Relaxed structures: Y8Ni

One point defect at a time was put into Y8Ni: Y vacancy (13-fold site); Ni interstitial; Y interstitial. The perfect cell has 27 atoms. Its lattice was held, and the atoms relaxed.

Y8Ni (P-62m), relaxed in r2SCAN:
{"group": "P-62m", "cell": {"a": 9.18, "c": 3.681}, "sites": [["Ni", "1b", 0, 0, 0.5], ["Y", "2c", "1/3", "2/3", 0], ["Y", "3f", 0, 0.7666, 0], ["Y", "3g", 0, 0.393, 0.5]]}

A neutral Y vacancy (13-fold site) in Y8Ni (P-62m), 27-atom cell, relaxed in r2SCAN:
{"group": "Amm2", "cell": {"a": 11.042, "b": 15.901, "c": 9.18}, "sites": [["Ni", "2b", 0.5, 0, 0.9903], ["Ni", "4c", 0.167, 0, 0.0069], ["Y", "2a", 0, 0, 0.7677], ["Y", "4c", 0.1552, 0, 0.3853], ["Y", "4c", 0.3304, 0, 0.7795], ["Y", "4d", 0, 0.1184, 0.1143], ["Y", "4d", 0, 0.1669, 0.4995], ["Y", "4e", 0.5, 0.1972, 0.8113], ["Y", "8f", 0.171, 0.1996, 0.8026], ["Y", "8f", 0.3307, 0.12, 0.1152], ["Y", "8f", 0.3405, 0.1532, 0.4967]]}

A neutral Y vacancy (13-fold site) in Y8Ni (P-62m), 27-atom cell, relaxed in PBEsol:
{"group": "Amm2", "cell": {"a": 10.816, "b": 15.59, "c": 9.001}, "sites": [["Ni", "2a", 0, 0, 0.991], ["Ni", "4c", 0.3331, 0, 0.0061], ["Y", "2b", 0.5, 0, 0.7657], ["Y", "4c", 0.169, 0, 0.7755], ["Y", "4c", 0.3456, 0, 0.3838], ["Y", "4d", 0, 0.1964, 0.8109], ["Y", "4e", 0.5, 0.1197, 0.116], ["Y", "4e", 0.5, 0.1671, 0.4998], ["Y", "8f", 0.1598, 0.1543, 0.4963], ["Y", "8f", 0.1683, 0.1203, 0.117], ["Y", "8f", 0.3286, 0.1979, 0.8039]]}

A neutral Ni interstitial in Y8Ni (P-62m), 27-atom cell, relaxed in r2SCAN:
{"group": "Amm2", "cell": {"a": 11.042, "b": 15.901, "c": 9.18}, "sites": [["Ni", "2a", 0, 0, 0.4129], ["Ni", "2a", 0, 0, 0.9867], ["Ni", "4c", 0.3355, 0, 0.9807], ["Y", "2a", 0, 0, 0.6867], ["Y", "2b", 0.5, 0, 0.2194], ["Y", "4c", 0.1728, 0, 0.2079], ["Y", "4c", 0.3319, 0, 0.6141], ["Y", "4d", 0, 0.1953, 0.1864], ["Y", "4e", 0.5, 0.1194, 0.8768], ["Y", "4e", 0.5, 0.1646, 0.4928], ["Y", "8f", 0.1592, 0.1522, 0.4927], ["Y", "8f", 0.1763, 0.129, 0.8845], ["Y", "8f", 0.3337, 0.1998, 0.1911]]}

A neutral Ni interstitial in Y8Ni (P-62m), 27-atom cell, relaxed in PBEsol:
{"group": "Amm2", "cell": {"a": 10.816, "b": 15.59, "c": 9.001}, "sites": [["Ni", "2b", 0.5, 0, 0.4179], ["Ni", "2b", 0.5, 0, 0.9938], ["Ni", "4c", 0.1641, 0, 0.9814], ["Y", "2a", 0, 0, 0.2229], ["Y", "2b", 0.5, 0, 0.6932], ["Y", "4c", 0.1682, 0, 0.6255], ["Y", "4c", 0.3262, 0, 0.213], ["Y", "4d", 0, 0.1222, 0.8807], ["Y", "4d", 0, 0.1633, 0.499], ["Y", "4e", 0.5, 0.1945, 0.193], ["Y", "8f", 0.1661, 0.1988, 0.196], ["Y", "8f", 0.3248, 0.1307, 0.8884], ["Y", "8f", 0.3405, 0.1524, 0.5001]]}

A neutral Y interstitial in Y8Ni (P-62m), 27-atom cell, relaxed in r2SCAN:
{"group": "Amm2", "cell": {"a": 11.042, "b": 15.901, "c": 9.18}, "sites": [["Ni", "2a", 0, 0, 0.0244], ["Ni", "4c", 0.3414, 0, 0.9649], ["Y", "2a", 0, 0, 0.4094], ["Y", "2a", 0, 0, 0.7297], ["Y", "2b", 0.5, 0, 0.2076], ["Y", "4c", 0.2014, 0, 0.1969], ["Y", "4c", 0.3244, 0, 0.6072], ["Y", "4d", 0, 0.186, 0.1876], ["Y", "4e", 0.5, 0.1218, 0.8676], ["Y", "4e", 0.5, 0.1636, 0.4888], ["Y", "8f", 0.1646, 0.1642, 0.5007], ["Y", "8f", 0.1812, 0.1295, 0.884], ["Y", "8f", 0.336, 0.199, 0.1902]]}

A neutral Y interstitial in Y8Ni (P-62m), 27-atom cell, relaxed in PBEsol:
{"group": "Amm2", "cell": {"a": 10.816, "b": 15.59, "c": 9.001}, "sites": [["Ni", "2b", 0.5, 0, 0.0313], ["Ni", "4c", 0.1568, 0, 0.9673], ["Y", "2a", 0, 0, 0.214], ["Y", "2b", 0.5, 0, 0.409], ["Y", "2b", 0.5, 0, 0.7297], ["Y", "4c", 0.175, 0, 0.6172], ["Y", "4c", 0.2969, 0, 0.204], ["Y", "4d", 0, 0.1247, 0.8721], ["Y", "4d", 0, 0.1624, 0.495], ["Y", "4e", 0.5, 0.1857, 0.1944], ["Y", "8f", 0.1636, 0.1982, 0.1955], ["Y", "8f", 0.3207, 0.1299, 0.8891], ["Y", "8f", 0.3359, 0.1638, 0.5072]]}
